Relaxed structures: Li2CN2

In Li2CN2, every C atom was replaced by Si or Ge. Each began in the structure of Li2CN2, and the atoms and the lattice relaxed within its symmetry.

Li2CN2 (I4/mmm), relaxed in PBEsol (VASP):
{"group": "I4/mmm", "cell": {"a": 3.661, "c": 8.696}, "sites": [["C", "2a", 0, 0, 0], ["Li", "4d", 0, 0.5, 0.25], ["N", "4e", 0, 0, 0.142]]}

Li2CN2 (I4/mmm), relaxed in LDA (Quantum ESPRESSO):
{"group": "I4/mmm", "cell": {"a": 3.563, "c": 8.676}, "sites": [["C", "2a", 0, 0, 0], ["Li", "4d", 0, 0.5, 0.25], ["N", "4e", 0, 0, 0.1415]]}

Li2CN2 (I4/mmm), relaxed in r2SCAN (GPAW):
{"group": "I4/mmm", "cell": {"a": 3.672, "c": 8.728}, "sites": [["C", "2a", 0, 0, 0], ["Li", "4d", 0, 0.5, 0.25], ["N", "4e", 0, 0, 0.1407]]}

Li2CN2 (I4/mmm), relaxed in AM05 (SIESTA):
{"group": "I4/mmm", "cell": {"a": 3.789, "c": 8.608}, "sites": [["C", "2a", 0, 0, 0], ["Li", "4d", 0, 0.5, 0.25], ["N", "4e", 0, 0, 0.1464]]}

Li2SiN2 (I4/mmm), relaxed in LDA (Quantum ESPRESSO):
{"group": "I4/mmm", "cell": {"a": 3.585, "c": 10.077}, "sites": [["Li", "4d", 0, 0.5, 0.25], ["N", "4e", 0, 0, 0.158], ["Si", "2a", 0, 0, 0]]}

Li2SiN2 (I4/mmm), relaxed in r2SCAN (GPAW):
{"group": "I4/mmm", "cell": {"a": 3.707, "c": 10.166}, "sites": [["Li", "4d", 0, 0.5, 0.25], ["N", "4e", 0, 0, 0.1572], ["Si", "2a", 0, 0, 0]]}

Li2SiN2 (I4/mmm), relaxed in AM05 (SIESTA):
{"group": "I4/mmm", "cell": {"a": 3.754, "c": 10.174}, "sites": [["Li", "4d", 0, 0.5, 0.25], ["N", "4e", 0, 0, 0.159], ["Si", "2a", 0, 0, 0]]}

Li2GeN2 (I4/mmm), relaxed in LDA (Quantum ESPRESSO):
{"group": "I4/mmm", "cell": {"a": 3.638, "c": 10.29}, "sites": [["Ge", "2a", 0, 0, 0], ["Li", "4d", 0, 0.5, 0.25], ["N", "4e", 0, 0, 0.163]]}

Li2GeN2 (I4/mmm), relaxed in r2SCAN (GPAW):
{"group": "I4/mmm", "cell": {"a": 3.765, "c": 10.424}, "sites": [["Ge", "2a", 0, 0, 0], ["Li", "4d", 0, 0.5, 0.25], ["N", "4e", 0, 0, 0.163]]}

Li2GeN2 (I4/mmm), relaxed in AM05 (SIESTA):
{"group": "I4/mmm", "cell": {"a": 3.815, "c": 10.385}, "sites": [["Ge", "2a", 0, 0, 0], ["Li", "4d", 0, 0.5, 0.25], ["N", "4e", 0, 0, 0.1646]]}

Li2SiN2 (I4/mmm), held on the lattice of Li2CN2, relaxed in PBEsol (VASP):
{"group": "I4/mmm", "cell": {"a": 3.661, "c": 8.696}, "sites": [["Li", "4d", 0, 0.5, 0.25], ["N", "4e", 0, 0, 0.1814], ["Si", "2a", 0, 0, 0]]}

Li2SiN2 (I4/mmm), held on the lattice of Li2CN2, relaxed in LDA (Quantum ESPRESSO):
{"group": "I4/mmm", "cell": {"a": 3.563, "c": 8.676}, "sites": [["Li", "4d", 0, 0.5, 0.25], ["N", "4e", 0, 0, 0.1802], ["Si", "2a", 0, 0, 0]]}

Li2SiN2 (I4/mmm), held on the lattice of Li2CN2, relaxed in r2SCAN (GPAW):
{"group": "I4/mmm", "cell": {"a": 3.672, "c": 8.727}, "sites": [["Li", "4d", 0, 0.5, 0.25], ["N", "4e", 0, 0, 0.1797], ["Si", "2a", 0, 0, 0]]}

Li2SiN2 (I4/mmm), held on the lattice of Li2CN2, relaxed in AM05 (SIESTA):
{"group": "I4/mmm", "cell": {"a": 3.789, "c": 8.61}, "sites": [["Li", "4d", 0, 0.5, 0.25], ["N", "4e", 0, 0, 0.1851], ["Si", "2a", 0, 0, 0]]}
